Relaxed structures: PdAu

Films of PdAu with (10-10) faces were cut to different thicknesses. Each has the bulk's composition, and bare surfaces. Indices refer to the conventional cell of the ordered crystal (R-3m). On the cubic axes of the simpler crystal in which Pd and Au aren't told apart, (10-10) is of the type {211}. The in-plane lattice was held at the bulk's, and all atoms relaxed.

The (10-10) surface of PdAu (R-3m), 4.1 Å film, relaxed in PBEsol (Quantum ESPRESSO):
10
Lattice="2.8183 0 0 0 13.7365 0 0 0 16.2533" pbc="T T F"
Au 1.409 4.439 6.792
Pd 1.409 11.233 6.85
Au 0 8.918 7.027
Pd 0 2.131 7.169
Au 1.409 0 8.127
Pd 1.409 6.868 8.127
Pd 0 11.606 9.084
Au 0 4.818 9.226
Pd 1.409 2.504 9.403
Au 1.409 9.297 9.461

The (10-10) surface of PdAu (R-3m), 4.9 Å film, relaxed in PBEsol (Quantum ESPRESSO):
12
Lattice="2.8183 0 0 0 13.7365 0 0 0 17.0666" pbc="T T F"
Au 1.409 4.103 6.187
Pd 1.409 6.519 7.288
Au 0 8.856 7.253
Pd 0 2.113 7.355
Pd 1.409 11.142 7.546
Au 1.409 13.731 8.323
Au 0 4.584 8.743
Pd 0 7.174 9.521
Pd 1.409 2.466 9.711
Au 1.409 9.459 9.813
Pd 0 11.797 9.778
Au 0 0.475 10.88

The (10-10) surface of PdAu (R-3m), 5.7 Å film, relaxed in PBEsol (Quantum ESPRESSO):
14
Lattice="2.8183 0 0 0 13.7365 0 0 0 17.8799" pbc="T T F"
Au 1.409 4.476 6.515
Pd 1.409 11.316 6.678
Au 0 9.063 7.334
Pd 0 2.267 7.411
Pd 1.409 6.839 8.048
Au 1.409 13.733 7.984
Au 0 4.579 8.94
Pd 0 11.447 8.94
Pd 1.409 2.319 9.832
Au 1.409 9.161 9.896
Au 0 0.095 10.546
Pd 0 6.891 10.469
Pd 1.409 11.578 11.202
Au 1.409 4.682 11.365

The (10-10) surface of PdAu (R-3m), 6.5 Å film, relaxed in PBEsol (Quantum ESPRESSO):
16
Lattice="2.8183 0 0 0 13.7365 0 0 0 18.6932" pbc="T T F"
Au 1.409 4.498 6.59
Pd 1.409 11.3 6.725
Au 0 9.013 7.195
Pd 0 2.259 7.368
Au 1.409 13.722 8.006
Pd 1.409 6.822 8.102
Au 0 4.59 9.033
Pd 0 11.496 8.99
Pd 1.409 2.241 9.703
Au 1.409 9.147 9.66
Pd 0 6.914 10.591
Au 0 0.014 10.687
Pd 1.409 11.478 11.326
Au 1.409 4.724 11.498
Pd 0 2.437 11.968
Au 0 9.238 12.103
